Relaxed structures: TiCrSb2

The outermost plane of Sb on both faces of a (10-10) film of TiCrSb2 was replaced by P, As or Bi. The film has 16 atoms in its cell. They relaxed, at the in-plane lattice that an earlier step gave it.

A (10-10) film of TiCrSb2, about 14 Å thick, spin-polarized, relaxed in PBEsol:
16
Lattice="4.0442 0 0 0 5.7152 0 0 0 25.844" pbc="T T F"
Sb 0 4.191 6.49
Cr 2.022 2.88 7.681
Ti 2.022 5.634 7.667
Sb 0 1.509 8.808
Sb 2.022 4.19 10.017
Ti 0 0.006 11.188
Cr 0 2.853 11.163
Sb 2.022 1.542 12.338
Sb 0 4.173 13.506
Cr 2.022 2.862 14.681
Ti 2.022 5.709 14.656
Sb 0 1.525 15.827
Sb 2.022 4.207 17.036
Ti 0 0.081 18.177
Cr 0 2.835 18.163
Sb 2.022 1.524 19.354

A (10-10) film of TiCrSb2, about 14 Å thick, with P for the outermost Sb, spin-polarized, relaxed in PBEsol:
16
Lattice="4.0442 0 0 0 5.7152 0 0 0 25.8675" pbc="T T F"
P 0 4.215 7.067
Cr 2.022 2.972 7.666
Ti 2.022 5.559 7.68
Sb 0 1.546 8.782
Sb 2.022 4.169 10.064
Ti 0 0.022 11.165
Cr 0 2.836 11.182
Sb 2.022 1.523 12.361
Sb 0 4.193 13.506
Cr 2.022 2.879 14.685
Ti 2.022 5.694 14.702
Sb 0 1.546 15.803
Sb 2.022 4.17 17.086
Ti 0 0.156 18.188
Cr 0 2.744 18.201
P 2.022 1.5 18.8

A (10-10) film of TiCrSb2, about 14 Å thick, with As for the outermost Sb, spin-polarized, relaxed in PBEsol:
16
Lattice="4.0442 0 0 0 5.7152 0 0 0 25.8675" pbc="T T F"
As 0 4.22 6.885
Cr 2.022 2.914 7.675
Ti 2.022 5.584 7.663
Sb 0 1.521 8.801
Sb 2.022 4.185 10.043
Ti 0 0.013 11.191
Cr 0 2.846 11.173
Sb 2.022 1.537 12.355
Sb 0 4.178 13.513
Cr 2.022 2.869 14.694
Ti 2.022 5.702 14.676
Sb 0 1.53 15.824
Sb 2.022 4.194 17.067
Ti 0 0.131 18.205
Cr 0 2.801 18.193
As 2.022 1.496 18.982

A (10-10) film of TiCrSb2, about 14 Å thick, with Bi for the outermost Sb, spin-polarized, relaxed in PBEsol:
16
Lattice="4.0442 0 0 0 5.7152 0 0 0 25.8675" pbc="T T F"
Bi 0 4.191 6.311
Cr 2.022 2.879 7.701
Ti 2.022 5.641 7.696
Sb 0 1.505 8.821
Sb 2.022 4.191 10.034
Ti 0 0.007 11.199
Cr 0 2.852 11.174
Sb 2.022 1.543 12.35
Sb 0 4.173 13.517
Cr 2.022 2.864 14.693
Ti 2.022 5.708 14.669
Sb 0 1.524 15.833
Sb 2.022 4.211 17.047
Ti 0 0.074 18.171
Cr 0 2.836 18.166
Bi 2.022 1.524 19.556
